Relaxed structures: W4MoSi10

In W4MoSi10, one W atom in 12 (site 1 of 2) was replaced by Ti or Re. All runs used one cell of 45 atoms, in which the atoms and the lattice relaxed.

W4MoSi10 (Fmmm), relaxed in PBEsol:
{"group": "Fmmm", "cell": {"a": 4.526, "b": 7.815, "c": 22.632}, "sites": [["Mo", "4b", 0, 0, 0.5], ["Si", "8h", 0, 0.1651, 0], ["Si", "16m", 0, 0.1652, 0.4002], ["Si", "16m", 0, 0.1654, 0.1999], ["W", "8i", 0, 0, 0.0998], ["W", "8i", 0, 0, 0.3]]}

Ti substituting for W (site 1 of 2) in W4MoSi10 (Fmmm), 1 in 12, relaxed in PBEsol:
{"group": "Fmm2", "cell": {"a": 7.836, "b": 13.572, "c": 22.615}, "sites": [["Mo", "4a", 0, 0, 0.4994], ["Mo", "8c", 0, 0.1669, 0.9996], ["Si", "8d", 0.1645, 0, 0.0007], ["Si", "8d", 0.1648, 0, 0.1993], ["Si", "8d", 0.166, 0, 0.4008], ["Si", "8d", 0.1663, 0, 0.7996], ["Si", "8d", 0.1682, 0, 0.5997], ["Si", "16e", 0.1651, 0.1666, 0.0997], ["Si", "16e", 0.1655, 0.1666, 0.5002], ["Si", "16e", 0.1656, 0.1665, 0.9002], ["Si", "16e", 0.1658, 0.1666, 0.6997], ["Si", "16e", 0.1658, 0.1664, 0.3001], ["Ti", "4a", 0, 0, 0.1], ["W", "4a", 0, 0, 0.3005], ["W", "4a", 0, 0, 0.7005], ["W", "4a", 0, 0, 0.8996], ["W", "8c", 0, 0.1667, 0.5999], ["W", "8c", 0, 0.1668, 0.2003], ["W", "8c", 0, 0.167, 0.4001], ["W", "8c", 0, 0.1671, 0.7999]]}

Re substituting for W (site 1 of 2) in W4MoSi10 (Fmmm), 1 in 12, relaxed in PBEsol:
{"group": "Fmm2", "cell": {"a": 7.804, "b": 13.572, "c": 22.621}, "sites": [["Mo", "4a", 0, 0, 0.4995], ["Mo", "8c", 0, 0.1658, 0.9994], ["Re", "4a", 0, 0, 0.9002], ["Si", "8d", 0.165, 0, 0.5998], ["Si", "8d", 0.1651, 0, 0.4003], ["Si", "8d", 0.1652, 0, 0.1999], ["Si", "8d", 0.1655, 0, 0.0002], ["Si", "8d", 0.1658, 0, 0.7999], ["Si", "16e", 0.1653, 0.1667, 0.0998], ["Si", "16e", 0.1653, 0.1667, 0.5], ["Si", "16e", 0.1654, 0.1669, 0.9003], ["Si", "16e", 0.1655, 0.1667, 0.6999], ["Si", "16e", 0.1656, 0.1667, 0.3001], ["W", "4a", 0, 0, 0.0997], ["W", "4a", 0, 0, 0.3005], ["W", "4a", 0, 0, 0.7001], ["W", "8c", 0, 0.1659, 0.8005], ["W", "8c", 0, 0.1663, 0.4002], ["W", "8c", 0, 0.1668, 0.2002], ["W", "8c", 0, 0.1669, 0.5996]]}
